Relaxed structures: La5Ta2O12

In La5Ta2O12, a fraction x of the La atoms was replaced by Y. Every composition used one cell of 19 atoms with 5 of these sites, and the atoms and the lattice relaxed.

La5Ta2O12 (C2/m), relaxed in r2SCAN+D3(BJ)-ATM:
{"group": "C2/m", "cell": {"a": 12.985, "b": 6.084, "c": 7.816, "beta": 107.32}, "sites": [["La", "2a", 0, 0, 0], ["La", "4i", 0.193, 0.5, 0.86], ["La", "4i", 0.1931, 0.5, 0.3316], ["O", "4i", 0.0012, 0.5, 0.3227], ["O", "4i", 0.0014, 0, 0.6816], ["O", "8j", 0.1559, 0.2489, 0.0788], ["O", "8j", 0.1575, 0.2625, 0.5776], ["Ta", "4h", 0, 0.2399, 0.5]]}

La5Ta2O12 (C2/m), relaxed in HSE06:
{"group": "C2/m", "cell": {"a": 12.972, "b": 6.079, "c": 7.827, "beta": 107.37}, "sites": [["La", "2a", 0, 0, 0], ["La", "4i", 0.1931, 0.5, 0.3315], ["La", "4i", 0.1932, 0.5, 0.8602], ["O", "4i", 0.0012, 0, 0.6809], ["O", "4i", 0.0013, 0.5, 0.3229], ["O", "8j", 0.1561, 0.249, 0.0789], ["O", "8j", 0.1575, 0.2629, 0.5777], ["Ta", "4h", 0, 0.2403, 0.5]]}

La3Y2Ta2O12 (Cm), relaxed in PBEsol:
{"group": "Cm", "cell": {"a": 12.593, "b": 5.987, "c": 7.585, "beta": 107.09}, "sites": [["La", "2a", 0.1932, 0.5, 0.8654], ["La", "2a", 0.3025, 0, 0.1428], ["La", "2a", 0.308, 0, 0.6705], ["O", "2a", 0.0007, 0, 0.3072], ["O", "2a", 0.0028, 0.5, 0.314], ["O", "2a", 0.0081, 0, 0.6918], ["O", "2a", 0.4981, 0, 0.6772], ["O", "4b", 0.1478, 0.2508, 0.0862], ["O", "4b", 0.1622, 0.2707, 0.5709], ["O", "4b", 0.3384, 0.2485, 0.4172], ["O", "4b", 0.3496, 0.2573, 0.9283], ["Ta", "4b", 0.0009, 0.2387, 0.4961], ["Y", "2a", 0.1898, 0.5, 0.3305], ["Y", "2a", 0.499, 0.5, 0.0032]]}

La3Y2Ta2O12 (Cm), relaxed in r2SCAN+D3(BJ)-ATM:
{"group": "Cm", "cell": {"a": 12.647, "b": 6.021, "c": 7.612, "beta": 107.09}, "sites": [["La", "2a", 0.193, 0.5, 0.8658], ["La", "2a", 0.3026, 0, 0.1426], ["La", "2a", 0.3079, 0, 0.6705], ["O", "2a", 0.0005, 0, 0.308], ["O", "2a", 0.0027, 0.5, 0.3157], ["O", "2a", 0.0086, 0, 0.6911], ["O", "2a", 0.4981, 0, 0.6752], ["O", "4b", 0.1473, 0.2508, 0.0865], ["O", "4b", 0.1614, 0.2699, 0.5698], ["O", "4b", 0.3392, 0.2495, 0.4176], ["O", "4b", 0.3501, 0.2576, 0.9285], ["Ta", "4b", 0.0009, 0.2379, 0.496], ["Y", "2a", 0.1898, 0.5, 0.3308], ["Y", "2a", 0.4991, 0.5, 0.0034]]}

La3Y2Ta2O12 (Cm), relaxed in HSE06:
{"group": "Cm", "cell": {"a": 12.641, "b": 6.015, "c": 7.631, "beta": 107.13}, "sites": [["La", "2a", 0.1932, 0.5, 0.8657], ["La", "2a", 0.3026, 0, 0.1427], ["La", "2a", 0.308, 0, 0.6704], ["O", "2a", 0.0005, 0, 0.309], ["O", "2a", 0.0029, 0.5, 0.316], ["O", "2a", 0.0079, 0, 0.6894], ["O", "2a", 0.4982, 0, 0.6752], ["O", "4b", 0.1479, 0.2508, 0.0864], ["O", "4b", 0.1613, 0.2699, 0.5701], ["O", "4b", 0.3394, 0.2482, 0.4176], ["O", "4b", 0.3495, 0.2574, 0.9282], ["Ta", "4b", 0.0009, 0.2386, 0.4961], ["Y", "2a", 0.1897, 0.5, 0.3305], ["Y", "2a", 0.499, 0.5, 0.0044]]}

La2Y3Ta2O12 (C2/m), relaxed in PBEsol:
{"group": "C2/m", "cell": {"a": 12.48, "b": 5.919, "c": 7.495, "beta": 106.6}, "sites": [["La", "4i", 0.1952, 0.5, 0.8611], ["O", "4i", 0.0049, 0.5, 0.3156], ["O", "4i", 0.0072, 0, 0.6961], ["O", "8j", 0.1503, 0.2504, 0.087], ["O", "8j", 0.1632, 0.2587, 0.5738], ["Ta", "4h", 0, 0.2396, 0.5], ["Y", "2a", 0, 0, 0], ["Y", "4i", 0.1919, 0.5, 0.3337]]}

La2Y3Ta2O12 (C2/m), relaxed in r2SCAN+D3(BJ)-ATM:
{"group": "C2/m", "cell": {"a": 12.53, "b": 5.95, "c": 7.52, "beta": 106.62}, "sites": [["La", "4i", 0.1951, 0.5, 0.8615], ["O", "4i", 0.0048, 0.5, 0.3175], ["O", "4i", 0.0077, 0, 0.6956], ["O", "8j", 0.1499, 0.2504, 0.0875], ["O", "8j", 0.1624, 0.258, 0.5728], ["Ta", "4h", 0, 0.2387, 0.5], ["Y", "2a", 0, 0, 0], ["Y", "4i", 0.1919, 0.5, 0.3342]]}

La2Y3Ta2O12 (C2/m), relaxed in HSE06:
{"group": "C2/m", "cell": {"a": 12.526, "b": 5.948, "c": 7.532, "beta": 106.63}, "sites": [["La", "4i", 0.1952, 0.5, 0.8613], ["O", "4i", 0.0048, 0.5, 0.3177], ["O", "4i", 0.007, 0, 0.6944], ["O", "8j", 0.1505, 0.2504, 0.0871], ["O", "8j", 0.1622, 0.2586, 0.5731], ["Ta", "4h", 0, 0.2393, 0.5], ["Y", "2a", 0, 0, 0], ["Y", "4i", 0.1918, 0.5, 0.3339]]}

LaY4Ta2O12 (Cm), relaxed in PBEsol:
{"group": "Cm", "cell": {"a": 12.388, "b": 5.872, "c": 7.415, "beta": 106.97}, "sites": [["La", "2a", 0.3024, 0, 0.1342], ["O", "2a", 0.0053, 0.5, 0.3141], ["O", "2a", 0.0054, 0, 0.6981], ["O", "2a", 0.4983, 0.5, 0.3073], ["O", "2a", 0.4991, 0, 0.695], ["O", "4b", 0.1502, 0.258, 0.0733], ["O", "4b", 0.1652, 0.2648, 0.5841], ["O", "4b", 0.3363, 0.24, 0.4259], ["O", "4b", 0.3453, 0.2573, 0.9126], ["Ta", "4b", 0.0012, 0.2415, 0.5038], ["Y", "2a", 0.1915, 0.5, 0.3276], ["Y", "2a", 0.1966, 0.5, 0.8585], ["Y", "2a", 0.3076, 0, 0.6684], ["Y", "2a", 0.4976, 0.5, 0.9973]]}

LaY4Ta2O12 (Cm), relaxed in r2SCAN+D3(BJ)-ATM:
{"group": "Cm", "cell": {"a": 12.436, "b": 5.902, "c": 7.434, "beta": 106.95}, "sites": [["La", "2a", 0.3025, 0, 0.1338], ["O", "2a", 0.0053, 0.5, 0.3158], ["O", "2a", 0.0056, 0, 0.6975], ["O", "2a", 0.4981, 0.5, 0.3079], ["O", "2a", 0.4993, 0, 0.6935], ["O", "4b", 0.1499, 0.2583, 0.0734], ["O", "4b", 0.1644, 0.2642, 0.5837], ["O", "4b", 0.337, 0.2406, 0.4269], ["O", "4b", 0.3454, 0.2575, 0.9121], ["Ta", "4b", 0.0012, 0.2408, 0.5038], ["Y", "2a", 0.1916, 0.5, 0.3281], ["Y", "2a", 0.1963, 0.5, 0.8584], ["Y", "2a", 0.3076, 0, 0.6682], ["Y", "2a", 0.4977, 0.5, 0.9972]]}

LaY4Ta2O12 (Cm), relaxed in HSE06:
{"group": "Cm", "cell": {"a": 12.437, "b": 5.9, "c": 7.445, "beta": 106.96}, "sites": [["La", "2a", 0.3024, 0, 0.134], ["O", "2a", 0.0051, 0, 0.6965], ["O", "2a", 0.0054, 0.5, 0.3163], ["O", "2a", 0.4982, 0.5, 0.3087], ["O", "2a", 0.4992, 0, 0.6927], ["O", "4b", 0.1505, 0.2581, 0.0738], ["O", "4b", 0.1642, 0.2643, 0.5837], ["O", "4b", 0.3373, 0.24, 0.4266], ["O", "4b", 0.3451, 0.2574, 0.9123], ["Ta", "4b", 0.0012, 0.2411, 0.5037], ["Y", "2a", 0.1916, 0.5, 0.3278], ["Y", "2a", 0.1964, 0.5, 0.8586], ["Y", "2a", 0.3075, 0, 0.6683], ["Y", "2a", 0.4974, 0.5, 0.9966]]}

Y5Ta2O12 (C2/m), relaxed in r2SCAN+D3(BJ)-ATM:
{"group": "C2/m", "cell": {"a": 12.349, "b": 5.841, "c": 7.357, "beta": 107.43}, "sites": [["O", "4i", 0.0008, 0, 0.3065], ["O", "4i", 0.0009, 0.5, 0.3047], ["O", "8j", 0.1541, 0.2504, 0.0739], ["O", "8j", 0.1651, 0.2656, 0.5846], ["Ta", "4h", 0, 0.2427, 0.5], ["Y", "2a", 0, 0, 0], ["Y", "4i", 0.1917, 0.5, 0.3254], ["Y", "4i", 0.1987, 0.5, 0.8635]]}

Y5Ta2O12 (C2/m), relaxed in HSE06:
{"group": "C2/m", "cell": {"a": 12.352, "b": 5.84, "c": 7.365, "beta": 107.43}, "sites": [["O", "4i", 0.0007, 0, 0.3071], ["O", "4i", 0.0012, 0.5, 0.3056], ["O", "8j", 0.1545, 0.2503, 0.0744], ["O", "8j", 0.1648, 0.2657, 0.5846], ["Ta", "4h", 0, 0.2429, 0.5], ["Y", "2a", 0, 0, 0], ["Y", "4i", 0.1919, 0.5, 0.3253], ["Y", "4i", 0.1987, 0.5, 0.8636]]}
